Relaxed structures: Li2ZrN2

Films of Li2ZrN2 with (10-11) faces were cut to different thicknesses. Each has the bulk's composition, and bare surfaces. Indices refer to the conventional cell of the ordered crystal (P-3m1). The in-plane lattice was held at the bulk's, and all atoms relaxed.

The (10-11) surface of Li2ZrN2 (P-3m1), 5.0 Å film, relaxed in PBEsol (VASP):
10
Lattice="3.2603 0 0 -1.6302 6.1137 0 0 0 17.7294" pbc="T T F"
Li 1.63 4.637 6.67
Li 0 1.282 6.867
N 0 5.33 7.463
N 1.63 2.494 7.675
Zr 0 3.477 8.559
Zr 1.63 0.435 9.17
N 0 1.418 10.055
N 0 4.696 10.266
Li 1.63 2.63 10.863
Li 1.63 5.388 11.059

The (10-11) surface of Li2ZrN2 (P-3m1), 7.5 Å film, relaxed in PBEsol (VASP):
15
Lattice="3.2603 0 0 -1.6302 6.1137 0 0 0 20.2338" pbc="T T F"
Li 1.63 5.629 5.688
N 0 5.746 6.527
Li 0 3.93 7.434
Zr 1.63 0.902 8.006
N 1.63 3.017 8.611
N 0 0.609 9.283
Li 1.63 4.833 9.477
Zr 0 2.608 10.117
Li 1.63 0.383 10.757
N 0 4.607 10.951
N 1.63 2.199 11.623
Zr 1.63 4.314 12.228
Li 0 1.286 12.8
N 1.63 5.584 13.707
Li 0 5.701 14.546

The (10-11) surface of Li2ZrN2 (P-3m1), 10.0 Å film, relaxed in PBEsol (VASP):
20
Lattice="3.2603 0 0 -1.6302 6.1137 0 0 0 22.7382" pbc="T T F"
Li 1.63 5.687 5.573
N 0 5.838 6.407
Li 0 4.075 7.487
Zr 1.63 0.977 7.886
N 1.63 3.082 8.667
N 0 0.58 9.151
Li 1.63 4.827 9.742
Zr 0 2.633 10.125
Li 1.63 0.278 10.373
N 0 4.523 11.179
N 1.63 1.997 11.559
Li 1.63 0.128 12.365
Zr 1.63 3.887 12.613
Li 0 1.693 12.996
N 1.63 5.94 13.587
N 0 3.438 14.072
Zr 0 5.543 14.853
Li 1.63 2.445 15.251
N 1.63 0.682 16.332
Li 0 0.833 17.165
